Computed properties of Pt5PdCu4 (P4/mmm)

The starting structure is a calculated one from the Alexandria database (agm006032831).

Method
Our DFT code relaxed the cell in r2SCAN, with our DFT code's soft PAW datasets, plane waves to 500 eV, Gaussian smearing of 0.1 eV. That geometry also served for the hybrid HSE06 (our DFT code). A copy was also relaxed with PBEsol (our DFT code).

Computing times, on virtual CPUs of a shared AMD EPYC server
Method | k-points | One run
r2SCAN (our DFT code) | 11×11×2 | 73 s on 1 CPU
r2SCAN (VASP) | 11×11×2 | not given
PBEsol (our DFT code) | 11×11×2 | 39 s on 1 CPU
r2SCAN+SOC (our DFT code) | 11×11×2 | 73 s on 2 CPUs
HSE06 (our DFT code) | 10×10×2 | 43 s on 6 CPUs
HISS (our DFT code) | 10×10×2 | 48 s on 6 CPUs
One run is the wall time to compute the 10-atom cell from scratch, at fixed geometry with those k-points, plus any analysis of its bands, orbitals and charges, which differs between methods.

HSE06 tends to make a metal's bands too wide and its moments too large, so a GGA is often nearer to measurement. The density of states is a broadened average over interpolated bands, and can be 20% or more from the value at the Fermi level itself.

Structure
The crystal is tetragonal (P4/mmm). Its primitive cell in JSON:
{"lattice_angstrom": [[2.7493, 0.0, 0.0], [0.0, 2.7493, 0.0], [0.0, 0.0, 18.2405]], "species": ["Cu", "Cu", "Cu", "Cu", "Pd", "Pt", "Pt", "Pt", "Pt", "Pt"], "fractional": [[0.0, 0.0, 0.207], [0.0, 0.0, 0.793], [0.0, 0.0, 0.4024], [0.0, 0.0, 0.5976], [0.0, 0.0, 0.0], [0.5, 0.5, 0.5], [0.5, 0.5, 0.1095], [0.5, 0.5, 0.8905], [0.5, 0.5, 0.3046], [0.5, 0.5, 0.6954]]}

Properties
Method | Formation energy (eV/atom) | Volume per atom (Å³) | Bulk modulus (GPa) | Density of states at E_F (states/eV per atom)
r2SCAN | −0.131 | 13.79 | n/a | 1.01
HSE06 | n/a | n/a | n/a | 0.60
PBEsol | −0.099 | 13.55 | 231 | 1.09

It has no band gap in r2SCAN, and the states at the Fermi level are mainly Pt d and Cu d. It has none in HSE06 or HISS either. With 15×15×3 k-points in place of 11×11×2, r2SCAN gives a density of states at E_F of 1.12 states/eV per atom.

Stability
At 0 K, PBEsol finds no imaginary vibration at the zone centre.